Relaxed structures: Hf3Ge2

Films of Hf3Ge2 with (101) faces were cut to different thicknesses. Each has the bulk's composition, and bare surfaces. The in-plane lattice was held at the bulk's, and all atoms relaxed.

The (101) surface of Hf3Ge2 (P4/mbm), 4.9 Å film, relaxed in r2SCAN:
15
Lattice="7.1157 0 0 0 8.0209 0 0 0 17.3548" pbc="T T F"
Ge 0.892 2.225 6.574
Hf 4.792 6.382 7.036
Ge 6.206 4.017 7.082
Hf 3.533 2.982 7.213
Ge 2.402 5.419 7.683
Hf 2.234 0.305 7.877
Hf 5.956 1.266 8.161
Hf 0 6.335 8.677
Hf 1.16 3.382 9.194
Hf 4.881 4.344 9.478
Ge 4.714 7.25 9.672
Hf 3.583 1.667 10.142
Ge 0.91 0.631 10.273
Hf 2.324 6.287 10.319
Ge 6.224 2.424 10.781

The (101) surface of Hf3Ge2 (P4/mbm), 4.9 Å film, relaxed in PBEsol:
15
Lattice="7.0807 0 0 0 7.9676 0 0 0 17.3548" pbc="T T F"
Ge 0.895 2.207 6.584
Ge 6.188 3.992 7.11
Hf 4.769 6.355 7.052
Hf 3.53 2.952 7.235
Ge 2.387 5.375 7.678
Hf 2.227 0.294 7.885
Hf 5.926 1.255 8.171
Hf 0 6.292 8.677
Hf 1.154 3.362 9.183
Hf 4.854 4.323 9.47
Ge 4.694 7.21 9.677
Hf 3.551 1.665 10.12
Ge 0.893 0.625 10.245
Hf 2.312 6.23 10.303
Ge 6.186 2.41 10.771

The (101) surface of Hf3Ge2 (P4/mbm), 6.5 Å film, relaxed in r2SCAN:
20
Lattice="7.1157 0 0 0 8.0209 0 0 0 18.9782" pbc="T T F"
Ge 0.92 2.268 6.657
Hf 4.875 6.228 6.775
Hf 3.52 3.069 7.244
Ge 6.205 3.951 7.261
Hf 2.421 0.261 7.616
Ge 2.545 5.535 8.022
Hf 5.871 1.171 8.079
Hf 7.094 6.253 8.775
Ge 4.454 7.136 9.219
Hf 1.231 3.456 9.266
Hf 4.789 4.36 9.712
Ge 0.896 0.679 9.759
Hf 3.536 1.563 10.203
Hf 2.313 6.645 10.899
Ge 6.103 2.28 10.956
Hf 5.979 7.554 11.362
Ge 2.647 3.865 11.717
Hf 7.078 4.746 11.734
Hf 1.317 1.587 12.203
Ge 4.478 5.548 12.321

The (101) surface of Hf3Ge2 (P4/mbm), 6.5 Å film, relaxed in PBEsol:
20
Lattice="7.0807 0 0 0 7.9676 0 0 0 18.9782" pbc="T T F"
Ge 0.893 2.189 6.747
Hf 4.847 6.202 6.805
Hf 3.51 3.038 7.285
Ge 6.172 3.922 7.292
Hf 2.478 0.232 7.616
Ge 2.534 5.487 8.031
Hf 5.793 1.167 8.132
Hf 7.058 6.22 8.759
Hf 1.213 3.455 9.278
Ge 4.446 7.062 9.262
Ge 0.905 0.701 9.716
Hf 4.754 4.308 9.7
Hf 3.518 1.544 10.219
Hf 2.253 6.597 10.846
Ge 6.074 2.276 10.947
Hf 6.018 7.531 11.362
Ge 2.631 3.841 11.687
Hf 7.051 4.725 11.693
Hf 1.306 1.561 12.173
Ge 4.433 5.575 12.232

The (101) surface of Hf3Ge2 (P4/mbm), 8.1 Å film, relaxed in r2SCAN:
25
Lattice="7.1157 0 0 0 8.0209 0 0 0 20.6015" pbc="T T F"
Ge 0.935 2.217 6.558
Hf 4.877 6.204 6.786
Hf 3.527 3.036 7.148
Ge 6.208 3.925 7.194
Hf 2.35 0.253 7.743
Ge 2.507 5.506 7.916
Hf 5.895 1.146 8.07
Hf 7.092 6.259 8.825
Hf 1.216 3.389 9.124
Ge 4.431 7.105 9.238
Hf 4.796 4.378 9.628
Ge 0.909 0.658 9.947
Hf 3.558 1.481 10.301
Ge 6.207 2.304 10.655
Hf 2.319 6.604 10.973
Ge 2.685 3.878 11.364
Hf 5.9 7.594 11.477
Hf 0.024 4.724 11.777
Hf 1.221 1.815 12.531
Ge 4.609 5.477 12.685
Hf 4.765 2.708 12.859
Ge 0.907 7.057 13.407
Hf 3.588 7.946 13.453
Hf 2.239 4.778 13.816
Ge 6.181 0.745 14.044

The (101) surface of Hf3Ge2 (P4/mbm), 8.1 Å film, relaxed in PBEsol:
25
Lattice="7.0807 0 0 0 7.9676 0 0 0 20.6015" pbc="T T F"
Ge 0.925 2.191 6.599
Hf 4.85 6.166 6.804
Hf 3.519 3.014 7.185
Ge 6.187 3.899 7.241
Hf 2.356 0.245 7.756
Ge 2.504 5.465 7.955
Hf 5.852 1.138 8.102
Hf 7.056 6.221 8.82
Hf 1.209 3.369 9.142
Ge 4.408 7.051 9.247
Hf 4.781 4.344 9.639
Ge 0.903 0.657 9.939
Hf 3.54 1.471 10.301
Ge 6.177 2.285 10.663
Hf 2.299 6.566 10.963
Ge 2.673 3.859 11.354
Hf 5.872 7.54 11.459
Hf 0.025 4.689 11.782
Hf 1.228 1.804 12.499
Ge 4.577 5.445 12.647
Hf 4.725 2.697 12.845
Ge 0.893 7.01 13.36
Hf 3.562 7.896 13.417
Hf 2.231 4.743 13.798
Ge 6.156 0.751 14.002

The (101) surface of Hf3Ge2 (P4/mbm), 9.7 Å film, relaxed in r2SCAN:
30
Lattice="7.1157 0 0 0 8.0209 0 0 0 22.2249" pbc="T T F"
Ge 0.956 2.273 6.602
Hf 4.898 6.238 6.741
Hf 3.533 3.061 7.169
Ge 6.2 3.948 7.249
Hf 2.368 0.271 7.715
Ge 2.537 5.512 7.954
Hf 5.916 1.181 8.069
Hf 7.092 6.288 8.739
Hf 1.227 3.418 9.223
Ge 4.461 7.138 9.181
Hf 4.778 4.389 9.692
Ge 0.904 0.659 9.901
Hf 3.547 1.49 10.322
Ge 6.186 2.287 10.702
Hf 2.323 6.552 10.794
Hf 5.881 7.598 11.431
Ge 2.628 3.842 11.523
Hf 7.105 4.639 11.903
Ge 4.462 5.47 12.324
Hf 1.22 1.74 12.533
Hf 4.785 2.711 13.002
Ge 0.903 7.012 13.044
Hf 3.534 7.862 13.486
Hf 2.358 4.948 14.156
Ge 6.095 0.617 14.271
Hf 5.926 5.858 14.51
Ge 2.642 2.181 14.976
Hf 7.091 3.068 15.056
Hf 1.34 7.912 15.484
Ge 4.514 3.856 15.623

The (101) surface of Hf3Ge2 (P4/mbm), 9.7 Å film, relaxed in PBEsol:
30
Lattice="7.0807 0 0 0 7.9676 0 0 0 22.2249" pbc="T T F"
Ge 0.942 2.234 6.655
Hf 4.871 6.191 6.771
Hf 3.527 3.028 7.216
Ge 6.179 3.915 7.298
Hf 2.368 0.254 7.742
Ge 2.526 5.463 7.982
Hf 5.871 1.166 8.112
Hf 7.055 6.248 8.75
Hf 1.22 3.397 9.243
Ge 4.438 7.076 9.205
Hf 4.758 4.348 9.701
Ge 0.899 0.656 9.912
Hf 3.53 1.481 10.32
Ge 6.16 2.271 10.708
Hf 2.303 6.503 10.791
Hf 5.843 7.553 11.434
Ge 2.62 3.817 11.517
Hf 7.07 4.608 11.905
Ge 4.439 5.433 12.313
Hf 1.217 1.741 12.524
Hf 4.76 2.691 12.982
Ge 0.897 6.98 13.02
Hf 3.515 7.808 13.475
Hf 2.33 4.922 14.113
Ge 6.067 0.626 14.243
Hf 5.908 5.835 14.483
Ge 2.638 2.173 14.927
Hf 7.067 3.061 15.009
Hf 1.33 7.865 15.454
Ge 4.483 3.854 15.57
